Relaxed structures: Ag8Al

In Ag8Al, a fraction x of the Ag atoms was replaced by Au. Every composition used one cell of 9 atoms with 8 of these sites, and the atoms and the lattice relaxed.

Ag6Au2Al (Immm), relaxed in PBEsol (our DFT code):
{"group": "Immm", "cell": {"a": 4.132, "b": 8.427, "c": 8.535}, "sites": [["Ag", "4i", 0, 0, 0.3313], ["Ag", "8l", 0, 0.3365, 0.3351], ["Al", "2a", 0, 0, 0], ["Au", "4g", 0, 0.3261, 0]]}

Ag6Au2Al (Immm), relaxed in vdW-DF2 (VASP):
{"group": "Immm", "cell": {"a": 4.422, "b": 8.852, "c": 9.074}, "sites": [["Ag", "4i", 0, 0, 0.3324], ["Ag", "8l", 0, 0.3378, 0.3339], ["Al", "2a", 0, 0, 0], ["Au", "4g", 0, 0.3161, 0]]}

Ag6Au2Al (Immm), relaxed in r2SCAN+SOC (our DFT code):
{"group": "Immm", "cell": {"a": 4.188, "b": 8.466, "c": 8.615}, "sites": [["Ag", "4i", 0, 0, 0.3319], ["Ag", "8l", 0, 0.3367, 0.335], ["Al", "2a", 0, 0, 0], ["Au", "4g", 0, 0.3242, 0]]}

Ag6Au2Al (Immm), relaxed in HSE06 (our DFT code):
{"group": "Immm", "cell": {"a": 4.21, "b": 8.525, "c": 8.678}, "sites": [["Ag", "4i", 0, 0, 0.3322], ["Ag", "8l", 0, 0.3365, 0.3352], ["Al", "2a", 0, 0, 0], ["Au", "4g", 0, 0.3245, 0]]}

Ag4Au4Al (Cm), relaxed in PBEsol (our DFT code):
{"group": "Cm", "cell": {"a": 12.041, "b": 4.096, "c": 8.535, "beta": 134.83}, "sites": [["Ag", "2a", 0.0012, 0, 0.3339], ["Ag", "2a", 0.1635, 0.5, 0.6639], ["Ag", "2a", 0.1669, 0.5, 0.3333], ["Ag", "2a", 0.1682, 0.5, 0.0017], ["Al", "2a", 0.4952, 0.5, 0.9911], ["Au", "2a", 0.0021, 0, 0.6742], ["Au", "2a", 0.3219, 0, 0.3214], ["Au", "2a", 0.3383, 0, 0.6763], ["Au", "2a", 0.3427, 0, 0.0042]]}

Ag4Au4Al (Cm), relaxed in r2SCAN+SOC (our DFT code):
{"group": "Cm", "cell": {"a": 12.118, "b": 4.138, "c": 8.585, "beta": 134.73}, "sites": [["Ag", "2a", 0.0015, 0, 0.3346], ["Ag", "2a", 0.1618, 0.5, 0.6626], ["Ag", "2a", 0.1679, 0.5, 0.3349], ["Ag", "2a", 0.1696, 0.5, 0.0022], ["Al", "2a", 0.4932, 0.5, 0.9876], ["Au", "2a", 0.0023, 0, 0.676], ["Au", "2a", 0.319, 0, 0.3185], ["Au", "2a", 0.3399, 0, 0.6785], ["Au", "2a", 0.3449, 0, 0.0051]]}

Ag4Au4Al (Cm), relaxed in HSE06 (our DFT code):
{"group": "Cm", "cell": {"a": 12.207, "b": 4.162, "c": 8.636, "beta": 134.9}, "sites": [["Ag", "2a", 0.0012, 0, 0.3341], ["Ag", "2a", 0.1627, 0.5, 0.6635], ["Ag", "2a", 0.1676, 0.5, 0.3341], ["Ag", "2a", 0.1693, 0.5, 0.0022], ["Al", "2a", 0.4933, 0.5, 0.9876], ["Au", "2a", 0.0017, 0, 0.6752], ["Au", "2a", 0.3203, 0, 0.3202], ["Au", "2a", 0.3401, 0, 0.6788], ["Au", "2a", 0.3437, 0, 0.0043]]}

Ag2Au6Al (Immm), relaxed in PBEsol (our DFT code):
{"group": "Immm", "cell": {"a": 4.021, "b": 8.628, "c": 8.647}, "sites": [["Ag", "4i", 0, 0, 0.333], ["Al", "2a", 0, 0, 0], ["Au", "4g", 0, 0.3298, 0], ["Au", "8l", 0, 0.3381, 0.3364]]}

Ag2Au6Al (Immm), relaxed in r2SCAN+SOC (our DFT code):
{"group": "Immm", "cell": {"a": 4.014, "b": 8.705, "c": 8.758}, "sites": [["Ag", "4i", 0, 0, 0.3338], ["Al", "2a", 0, 0, 0], ["Au", "4g", 0, 0.3285, 0], ["Au", "8l", 0, 0.3391, 0.3371]]}

Ag2Au6Al (Immm), relaxed in HSE06 (our DFT code):
{"group": "Immm", "cell": {"a": 4.064, "b": 8.715, "c": 8.764}, "sites": [["Ag", "4i", 0, 0, 0.3332], ["Al", "2a", 0, 0, 0], ["Au", "4g", 0, 0.3282, 0], ["Au", "8l", 0, 0.3385, 0.3367]]}

Au8Al (I4/mmm), relaxed in r2SCAN (our DFT code):
{"group": "I4/mmm", "cell": {"a": 8.682, "c": 4.107}, "sites": [["Al", "2a", 0, 0, 0], ["Au", "8h", 0.1618, 0.1618, 0.5], ["Au", "8i", 0, 0.3282, 0]]}

Au8Al (I4/mmm), relaxed in PBEsol (our DFT code):
{"group": "I4/mmm", "cell": {"a": 8.616, "c": 4.063}, "sites": [["Al", "2a", 0, 0, 0], ["Au", "8h", 0.1623, 0.1623, 0.5], ["Au", "8i", 0, 0.3291, 0]]}

Au8Al (I4/mmm), relaxed in vdW-DF2 (VASP):
{"group": "I4/mmm", "cell": {"a": 9.043, "c": 4.397}, "sites": [["Al", "2a", 0, 0, 0], ["Au", "8h", 0.1616, 0.1616, 0.5], ["Au", "8i", 0, 0.3246, 0]]}

Au8Al (I4/mmm), relaxed in r2SCAN+SOC (our DFT code):
{"group": "I4/mmm", "cell": {"a": 8.672, "c": 4.078}, "sites": [["Al", "2a", 0, 0, 0], ["Au", "8h", 0.1617, 0.1617, 0.5], ["Au", "8i", 0, 0.3285, 0]]}

Au8Al (I4/mmm), relaxed in HSE06 (our DFT code):
{"group": "I4/mmm", "cell": {"a": 8.664, "c": 4.135}, "sites": [["Al", "2a", 0, 0, 0], ["Au", "8h", 0.1623, 0.1623, 0.5], ["Au", "8i", 0, 0.3284, 0]]}
